Relaxed structures: TiNi2Al3

Films of TiNi2Al3 with (10-10) faces were cut to different thicknesses. Each has the bulk's composition, and bare surfaces. Indices refer to the conventional cell of the ordered crystal (P-3m1). The in-plane lattice was held at the bulk's, and all atoms relaxed.

The (10-10) surface of TiNi2Al3 (P-3m1), 4.8 Å film, relaxed in PBE (VASP):
12
Lattice="2.7858 0 0 0 12.5072 0 0 0 17.0209" pbc="T T F"
Ni 0 5.131 6.655
Al 0 2.625 7.047
Al 1.393 6.927 7.284
Ti 1.393 0.205 7.377
Al 0 10.343 7.393
Ni 1.393 4.175 8.385
Ni 0 8.332 8.636
Al 1.393 2.164 9.628
Ti 0 12.302 9.644
Al 0 5.581 9.737
Al 1.393 9.882 9.974
Ni 1.393 7.376 10.366

The (10-10) surface of TiNi2Al3 (P-3m1), 7.2 Å film, relaxed in PBE (VASP):
18
Lattice="2.7858 0 0 0 12.5072 0 0 0 19.4335" pbc="T T F"
Ni 0 5.618 7.088
Al 1.393 7.506 7.094
Al 0 3.117 7.203
Ti 1.393 0.64 7.348
Al 0 10.693 7.401
Ni 1.393 4.513 8.723
Ni 0 8.616 8.666
Al 1.393 2.286 9.592
Ti 0 0 9.717
Al 0 6.254 9.717
Al 1.393 10.221 9.842
Ni 1.393 7.995 10.711
Ni 0 3.891 10.767
Al 0 1.814 12.033
Ti 1.393 11.867 12.085
Al 0 9.39 12.231
Al 1.393 5.001 12.339
Ni 0 6.889 12.345

The (10-10) surface of TiNi2Al3 (P-3m1), 9.7 Å film, relaxed in PBE (VASP):
24
Lattice="2.7858 0 0 0 12.5072 0 0 0 21.846" pbc="T T F"
Al 0 10.305 6.501
Al 1.393 6.847 7
Ti 1.393 0.174 7.242
Ni 0 4.995 7.471
Al 0 2.597 8.068
Ni 0 8.43 8.151
Al 1.393 10.315 8.844
Ni 1.393 4.292 9.37
Ti 0 0.087 9.561
Al 0 6.297 9.643
Ni 1.393 8.227 10.34
Al 1.393 2.307 10.656
Al 0 10.2 11.19
Ni 0 4.28 11.506
Al 1.393 6.21 12.203
Ti 1.393 12.42 12.285
Ni 0 8.215 12.476
Al 0 2.192 13.002
Ni 1.393 4.077 13.695
Al 1.393 9.911 13.778
Ni 1.393 7.512 14.375
Ti 0 12.333 14.604
Al 0 5.66 14.846
Al 1.393 2.202 15.345
